Relaxed structures: SnBi2P2I2

Hydrostatic pressure was applied to SnBi2P2I2. The atoms and the lattice relaxed at each pressure.

SnBi2P2I2 (R3m), at 1.5 GPa, relaxed in PBE+D3(BJ) (Quantum ESPRESSO):
{"group": "R3m", "cell": {"a": 3.901, "c": 43.87}, "sites": [["Bi", "3a", 0, 0, 0.43], ["Bi", "3a", 0, 0, 0.5705], ["I", "3a", 0, 0, 0.1499], ["I", "3a", 0, 0, 0.7071], ["P", "3a", 0, 0, 0.2881], ["P", "3a", 0, 0, 0.8704], ["Sn", "3a", 0, 0, 0.984]]}

SnBi2P2I2 (R3m), at 3 GPa, relaxed in PBE+D3(BJ) (Quantum ESPRESSO):
{"group": "R3m", "cell": {"a": 3.859, "c": 43.52}, "sites": [["Bi", "3a", 0, 0, 0.4301], ["Bi", "3a", 0, 0, 0.5706], ["I", "3a", 0, 0, 0.1506], ["I", "3a", 0, 0, 0.7067], ["P", "3a", 0, 0, 0.2878], ["P", "3a", 0, 0, 0.87], ["Sn", "3a", 0, 0, 0.9842]]}

SnBi2P2I2 (R3m), at 6 GPa, relaxed in PBE+D3(BJ) (Quantum ESPRESSO):
{"group": "R3m", "cell": {"a": 3.788, "c": 43.005}, "sites": [["Bi", "3a", 0, 0, 0.4291], ["Bi", "3a", 0, 0, 0.5697], ["I", "3a", 0, 0, 0.2937], ["I", "3a", 0, 0, 0.8487], ["P", "3a", 0, 0, 0.1307], ["P", "3a", 0, 0, 0.7127], ["Sn", "3a", 0, 0, 0.0154]]}
